Crystal record: NaLiSi2 (C2/c)

NaLiSi2 was built from NaLiC2 (C2/c; itself made from LiC by substitution) by replacing C by Si.

We optimised the atoms and lattice with plane-wave PBE in GPAW, keeping the symmetry. We then ran the hybrid HSE06@PBE (GPAW) and mBJ (VASP) on the result. For comparison we relaxed it with the machine-learned potential PET-OMat-S.

Computing times, on virtual CPUs of a shared server
Method | k-points | One run
PBE (GPAW) | 6×6×4 | 79 s on 2 CPUs
mBJ (VASP) | 6×6×4 | not given
HSE06@PBE (GPAW) | 3×3×2 | 29 s on 2 CPUs
PET-OMat-S | n/a | under 1 s on 1 CPU
One run is the wall time to compute the 8-atom cell from scratch, at fixed geometry with those k-points, plus any analysis of its bands, orbitals and charges, which differs between methods.

The cell's proportions changed by 30% as it relaxed. A machine-learned potential finds that this structure, once disturbed, distorts and gains at least 293 meV per atom. The HSE06@PBE k-mesh misses a band edge, which was reached by a step of 0.28 eV along the PBE bands. In PBE, the valence edge lies off the points of symmetry and was only roughly located, which at times puts the hole mass 10% or more off.

The crystal is monoclinic, C2/c (No. 15), with a = 7.830 Å, b = 6.678 Å, c = 8.477 Å, β = 110.2°. Its sites are Li 4e (0, 0.483, 1/4); Si 8f (0.160, 0.709, 0.066); Na 4e (0, 0.013, 3/4).

At 0 K, PET-OMat-S finds it unstable against strain. In PBE it is unstable against its elements.

Band gap (eV): PBE gives 0.56, HSE06@PBE gives 0.96, mBJ gives 0.78
Formation energy (eV/atom): PBE gives 0.243, PET-OMat-S gives 0.251
Volume per atom (Å³): PBE gives 26.00, PET-OMat-S gives 25.47
Harmonic-mean hole mass (m_e): PBE gives 1.04

In PBE the gap is indirect; the valence edge is mainly Si p; the conduction edge is mainly Si p.